Monoclinic Na2LiN9 from first principles

This crystal was derived from NaN3 (R3m) by replacing 33.3% of the Na by Li in an ordered pattern.

How was it computed?
Structure relaxed by PBEsol in our DFT code. Also run on that structure: the hybrid HSE06 (our DFT code). Relaxed separately: the machine-learned potential SevenNet-l3i5.

Computing times, on virtual CPUs of a shared AMD EPYC server
Method | k-points | One run
PBEsol (our DFT code) | 5×5×5 | 23 s on 1 CPU
r2SCAN (our DFT code) | 5×5×5 | 20 s on 1 CPU
HISS (our DFT code) | 3×3×3 | 62 s on 1 CPU
HSE06 (our DFT code) | 3×3×3 | 41 s on 1 CPU
HSE06+BSE (VASP) | 6×6×6 | not given
SevenNet-l3i5 | n/a | under 1 s on 1 CPU
One run is the wall time to compute the 12-atom cell from scratch, at fixed geometry with those k-points, plus any analysis of its bands, orbitals and charges, which differs between methods. The time of a method with +BSE in its name includes its semilocal bands and screening, but not the run whose gap it borrows.

What does the calculation predict?
Property | Method and value
Band gap (eV) | PBEsol gives 3.90, HSE06 gives 5.20
Formation energy (eV/atom) | PBEsol gives −0.160, SevenNet-l3i5 gives −0.171
Volume per atom (Å³) | PBEsol gives 13.28, SevenNet-l3i5 gives 13.83
Mean static permittivity | PBEsol gives 7.5
Bulk modulus (GPa) | SevenNet-l3i5 gives 30

In PBEsol the gap is indirect; the valence edge is mainly N p; the conduction edge is mainly N p. Local-orbital LDA in the program SIESTA has no result, as its relaxation didn't settle in 14 steps. Excitons were added by the Bethe-Salpeter equation (HSE06+BSE, in VASP), on PBEsol bands moved rigidly to the gap of HSE06. A supercell's folded zone can make an indirect gap and its exciton count as direct. In tests, such excitons' binding energies lay up to 35% above those of published calculations. The ions are held still. In a polar crystal their screening weakens the real binding, at times severalfold if it is well under 1 eV. In HSE06+BSE, the lowest direct exciton's binding energy is 3.44 eV. The binding energy counts from the smallest direct gap, and that exciton is dark or weak.

What is known of its stability?
At 0 K, PBEsol finds almost no stiffness against one strain. Its PBEsol energy of mixing from NaN3 and LiN3 in the R-3m structure is +8 meV/atom.

Where are the atoms?
The crystal is monoclinic (C2/m). Its primitive cell in fractional coordinates:
a, b, c = 5.333, 6.088, 6.105 Å; α, β, γ = 119.91°, 79.28°, 111.91°
N 0.7457 0.2249 0.3072
N 0.744 0.6057 0
N 0.7457 0.9177 0.6928
N 0.5079 0.1561 0.307
N 0.5079 0.5026 0
N 0.5079 0.8491 0.693
N 0.2717 0.3996 0
N 0.27 0.7804 0.6928
N 0.27 0.0876 0.3072
Li 0.0079 0.0026 0
Na 0.0079 0.3348 0.6644
Na 0.0079 0.6704 0.3356

Na has 6 N at 2.48 to 2.49 Å; Li has 6 N at 2.28 to 2.30 Å.